Relaxed structures: SiSn

The amount of B in SiSn was varied, by putting it in place of one Si atom (next to 4 Si) in cells of 30 and 12 atoms. In each cell the atoms and the lattice relaxed.

SiSn (I-4m2), relaxed in r2SCAN (VASP):
{"group": "I-4m2", "cell": {"a": 4.218, "c": 18.16}, "sites": [["Si", "2b", 0, 0, 0.5], ["Si", "4f", 0, 0.5, 0.5689], ["Sn", "2c", 0, 0.5, 0.25], ["Sn", "4e", 0, 0, 0.1521]]}

B substituting for Si (next to 4 Si) in SiSn (I-4m2), 6.67% B, relaxed in r2SCAN (VASP):
{"group": "I-4", "cell": {"a": 9.268, "c": 18.274}, "sites": [["B", "2d", 0, 0.5, 0.75], ["Si", "4e", 0, 0, 0.1816], ["Si", "8g", 0.089, 0.3246, 0.6892], ["Si", "8g", 0.095, 0.2967, 0.3189], ["Si", "8g", 0.1103, 0.802, 0.2503], ["Sn", "2b", 0, 0, 0.5], ["Sn", "4f", 0, 0.5, 0.0975], ["Sn", "8g", 0.0938, 0.7969, 0.601], ["Sn", "8g", 0.0971, 0.7938, 0.8991], ["Sn", "8g", 0.1054, 0.2967, 0.0009]]}

B substituting for Si (next to 4 Si) in SiSn (I-4m2), 6.67% B, relaxed in PBE (VASP):
{"group": "I-4", "cell": {"a": 9.336, "c": 18.461}, "sites": [["B", "2d", 0, 0.5, 0.75], ["Si", "4e", 0, 0, 0.1823], ["Si", "8g", 0.0886, 0.3256, 0.6901], ["Si", "8g", 0.0946, 0.2964, 0.3183], ["Si", "8g", 0.111, 0.8021, 0.2503], ["Sn", "2b", 0, 0, 0.5], ["Sn", "4f", 0, 0.5, 0.0981], ["Sn", "8g", 0.0935, 0.7967, 0.6018], ["Sn", "8g", 0.0967, 0.7935, 0.8984], ["Sn", "8g", 0.1059, 0.2964, 0.0009]]}

B substituting for Si (next to 4 Si) in SiSn (I-4m2), 16.7% B, relaxed in r2SCAN (VASP):
{"group": "C222", "cell": {"a": 5.717, "b": 18.41, "c": 5.724}, "sites": [["B", "2b", 0, 0.5, 0], ["Si", "2d", 0, 0, 0.5], ["Si", "8l", 0.2267, 0.4394, 0.7765], ["Sn", "4g", 0, 0.1482, 0], ["Sn", "4h", 0, 0.3553, 0.5], ["Sn", "4k", 0.25, 0.25, 0.261]]}

B substituting for Si (next to 4 Si) in SiSn (I-4m2), 16.7% B, relaxed in PBE (VASP):
{"group": "C222", "cell": {"a": 5.748, "b": 18.622, "c": 5.758}, "sites": [["B", "2b", 0, 0.5, 0], ["Si", "2d", 0, 0, 0.5], ["Si", "8l", 0.2261, 0.4402, 0.7782], ["Sn", "4g", 0, 0.1478, 0], ["Sn", "4h", 0, 0.3565, 0.5], ["Sn", "4k", 0.25, 0.25, 0.2634]]}
